Relaxed structures: AgGaS2

The amount of Pd in AgGaS2 was varied, by putting it in place of one Ag atom in cells of 32 and 16 atoms. In each cell the atoms and the lattice relaxed.

Pd substituting for Ag in AgGaS2 (I-42d), 12.5% Pd, spin-polarized, relaxed in HSE06:
{"group": "I-4", "cell": {"a": 8.173, "c": 20.671}, "sites": [["Ag", "2a", 0, 0, 0], ["Ag", "2c", 0, 0.5, 0.25], ["Ag", "2d", 0, 0.5, 0.75], ["Ag", "8g", 0.2417, 0.7519, 0.3762], ["Ga", "4e", 0, 0, 0.2485], ["Ga", "4f", 0, 0.5, 0.5022], ["Ga", "8g", 0.2478, 0.2491, 0.3762], ["Pd", "2b", 0, 0, 0.5], ["S", "8g", 0.0187, 0.2693, 0.9362], ["S", "8g", 0.0198, 0.7684, 0.1861], ["S", "8g", 0.0209, 0.7717, 0.6878], ["S", "8g", 0.0223, 0.2651, 0.4428]]}

Pd substituting for Ag in AgGaS2 (I-42d), 12.5% Pd, spin-polarized, relaxed in PBEsol:
{"group": "I-4", "cell": {"a": 8.006, "c": 20.726}, "sites": [["Ag", "2a", 0, 0, 0], ["Ag", "2c", 0, 0.5, 0.25], ["Ag", "2d", 0, 0.5, 0.75], ["Ag", "8g", 0.2407, 0.7518, 0.3761], ["Ga", "4e", 0, 0, 0.2484], ["Ga", "4f", 0, 0.5, 0.5016], ["Ga", "8g", 0.2475, 0.2489, 0.3765], ["Pd", "2b", 0, 0, 0.5], ["S", "8g", 0.0137, 0.2651, 0.9363], ["S", "8g", 0.0153, 0.7637, 0.1859], ["S", "8g", 0.0166, 0.7673, 0.6879], ["S", "8g", 0.0172, 0.259, 0.443]]}

Pd substituting for Ag in AgGaS2 (I-42d), 12.5% Pd, spin-polarized, relaxed in r2SCAN:
{"group": "I-4", "cell": {"a": 8.153, "c": 20.522}, "sites": [["Ag", "2a", 0, 0, 0], ["Ag", "2c", 0, 0.5, 0.25], ["Ag", "2d", 0, 0.5, 0.75], ["Ag", "8g", 0.2404, 0.7521, 0.3762], ["Ga", "4e", 0, 0, 0.2483], ["Ga", "4f", 0, 0.5, 0.5021], ["Ga", "8g", 0.2478, 0.249, 0.3763], ["Pd", "2b", 0, 0, 0.5], ["S", "8g", 0.0175, 0.2687, 0.936], ["S", "8g", 0.0189, 0.7675, 0.1859], ["S", "8g", 0.0204, 0.7711, 0.688], ["S", "8g", 0.0216, 0.2635, 0.4431]]}

Pd substituting for Ag in AgGaS2 (I-42d), 12.5% Pd, spin-polarized, relaxed in r2SCAN+rVV10:
{"group": "I-4", "cell": {"a": 8.126, "c": 20.362}, "sites": [["Ag", "2a", 0, 0, 0], ["Ag", "2c", 0, 0.5, 0.25], ["Ag", "2d", 0, 0.5, 0.75], ["Ag", "8g", 0.2397, 0.7524, 0.3761], ["Ga", "4e", 0, 0, 0.2482], ["Ga", "4f", 0, 0.5, 0.5022], ["Ga", "8g", 0.2478, 0.2492, 0.3764], ["Pd", "2b", 0, 0, 0.5], ["S", "8g", 0.0167, 0.2681, 0.9359], ["S", "8g", 0.0182, 0.7669, 0.1858], ["S", "8g", 0.0201, 0.7706, 0.6881], ["S", "8g", 0.0213, 0.2631, 0.4432]]}

Pd substituting for Ag in AgGaS2 (I-42d), 25% Pd, spin-polarized, relaxed in HSE06:
16
Lattice="-2.8925 2.8919 -5.1072 2.8925 -2.8919 -5.1072 -5.7901 -5.789 0" pbc="T T T"
Pd -5.789 -2.896 -7.636
Ga -2.894 -0.001 -7.61
S -4.377 -4.567 -6.476
S -1.439 -1.244 -6.35
Ag -2.911 -8.58 -5.106
Ga -5.772 -5.789 -5.107
Ga -0.021 -5.786 -5.107
Ag -2.882 -2.995 -5.106
S -7.016 -4.332 -3.875
S -4.561 -1.459 -3.875
S -1.237 -4.392 -3.725
S 1.234 -1.394 -3.725
Ga -5.789 -2.896 -2.604
Ag -2.894 -0.001 -2.585
S -4.308 -4.116 -1.369
S -1.456 -1.651 -1.243

Pd substituting for Ag in AgGaS2 (I-42d), 25% Pd, spin-polarized, relaxed in PBEsol:
16
Lattice="-2.8321 2.8227 -5.1348 2.8321 -2.8227 -5.1348 -5.674 -5.6553 0" pbc="T T T"
Ga -2.835 -0.002 -7.659
S -4.302 -4.391 -6.513
S -1.417 -1.269 -6.379
Ag -2.855 -8.365 -5.128
Ga -0.023 -5.657 -5.137
Ga -5.656 -5.648 -5.137
Ag -2.824 -2.94 -5.128
S -6.926 -4.228 -3.887
S -4.417 -1.433 -3.887
S -1.271 -4.294 -3.75
S 1.266 -1.356 -3.75
Pd -2.839 -5.653 -2.582
Ga -5.672 -2.83 -2.596
Ag -2.835 -0.002 -2.596
S -4.209 -4.092 -1.379
S -1.42 -1.558 -1.244

Pd substituting for Ag in AgGaS2 (I-42d), 25% Pd, spin-polarized, relaxed in r2SCAN:
16
Lattice="-2.8876 2.8792 -5.0682 2.8876 -2.8792 -5.0682 -5.7853 -5.7686 0" pbc="T T T"
Ga -2.89 -0.003 -7.545
S -4.384 -4.534 -6.434
S -1.442 -1.253 -6.292
Ag -2.91 -8.526 -5.06
Ga -5.771 -5.764 -5.069
Ga -0.019 -5.768 -5.069
Ag -2.881 -3.006 -5.06
S -7.02 -4.313 -3.843
S -4.546 -1.46 -3.843
S -1.243 -4.379 -3.692
S 1.238 -1.385 -3.692
Pd -2.895 -5.766 -2.553
Ga -5.783 -2.887 -2.575
Ag -2.89 -0.003 -2.566
S -4.294 -4.119 -1.366
S -1.451 -1.631 -1.224

Pd substituting for Ag in AgGaS2 (I-42d), 25% Pd, spin-polarized, relaxed in r2SCAN+rVV10:
16
Lattice="-2.8804 2.8695 -5.0224 2.8804 -2.8695 -5.0224 -5.7723 -5.7504 0" pbc="T T T"
Ga -2.883 -0.003 -7.471
S -4.376 -4.516 -6.379
S -1.44 -1.26 -6.232
Ag -2.905 -8.488 -5.013
Ga -5.758 -5.748 -5.024
Ga -0.02 -5.747 -5.024
Ag -2.873 -3.007 -5.013
S -7.011 -4.298 -3.814
S -4.528 -1.458 -3.814
S -1.243 -4.365 -3.654
S 1.238 -1.38 -3.654
Ga -5.769 -2.878 -2.555
Pd -2.889 -5.748 -2.53
Ag -2.883 -0.003 -2.549
S -4.283 -4.109 -1.356
S -1.446 -1.615 -1.21
